Relaxed structures: LaTl

In LaTl, a fraction x of the Tl atoms was replaced by Zn. Every composition used one cell of 6 atoms with 3 of these sites, and the atoms and the lattice relaxed.

La3Tl2Zn (P-3m1), relaxed in PBEsol (VASP):
{"group": "P-3m1", "cell": {"a": 5.441, "c": 6.705}, "sites": [["La", "1a", 0, 0, 0], ["La", "2d", "1/3", "2/3", 0.6524], ["Tl", "2d", "1/3", "2/3", 0.1636], ["Zn", "1b", 0, 0, 0.5]]}

La3TlZn2 (P-3m1), unstable to distortion according to a learned potential, relaxed in PBEsol (VASP):
{"group": "P-3m1", "cell": {"a": 5.317, "c": 6.579}, "sites": [["La", "1a", 0, 0, 0], ["La", "2d", "1/3", "2/3", 0.6882], ["Tl", "1b", 0, 0, 0.5], ["Zn", "2d", "1/3", "2/3", 0.1763]]}
